Computed properties of Hf2Ta5N7 (C2/m)

Hf2Ta5N7 was derived from Hf2Nb5N7 (C2/m; itself made from NbN by substitution) by replacing Nb by Ta.

The DFT code relaxed the cell in PBE, with the DFT code's soft PAW datasets, plane waves to 420 eV, Gaussian smearing of 0.1 eV. A copy was also relaxed with the machine-learned potential PET-OMAD-S and r2SCAN.

Computing times, on virtual CPUs of a shared Intel Xeon (Granite Rapids) server
Method | k-points | One run
PBE | 11×11×4 | 3.9 min on 2 CPUs
r2SCAN | 11×11×4 | 2.4 min on 4 CPUs
PET-OMAD-S | n/a | under 1 s on 1 CPU
One run is the wall time to compute the 14-atom cell from scratch, at fixed geometry with those k-points, plus any analysis of its bands, orbitals and charges, which differs between methods.

A machine-learned potential finds that this structure, once disturbed, distorts and gains at least 29 meV per atom. The density of states is a broadened average over interpolated bands, and can be 20% or more from the value at the Fermi level itself.

The crystal is monoclinic (C2/m). Its primitive cell in fractional coordinates:
a, b, c = 5.474, 5.474, 9.482 Å; α, β, γ = 95.81°, 95.81°, 33.2°
N 0.5666 0.5666 0.7753
N 0.8554 0.8554 0.9241
N 0.1446 0.1446 0.0759
N 0.4334 0.4334 0.2247
N 0.7218 0.7218 0.3511
N 0 0 0.5
N 0.2782 0.2782 0.6489
Ta 0.5 0.5 0
Ta 0.0748 0.0748 0.286
Ta 0.3541 0.3541 0.4422
Ta 0.6459 0.6459 0.5578
Ta 0.9252 0.9252 0.714
Hf 0.7929 0.7929 0.1418
Hf 0.2071 0.2071 0.8582

Formation energy (eV/atom): PBE gives −1.077, PET-OMAD-S gives −1.338, r2SCAN gives −1.248
Volume per atom (Å³): PBE gives 11.05, PET-OMAD-S gives 10.70, r2SCAN gives 10.91
Bulk modulus (GPa): PET-OMAD-S gives 290
Density of states within 0.4 eV of E_F (states/eV per atom): PBE gives 0.36, r2SCAN gives 0.33

It has no band gap in PBE, and the states at the Fermi level are mainly Ta d.

At 0 K, PET-OMAD-S finds it unstable, with imaginary vibration at the zone centre (down to 127i cm⁻¹).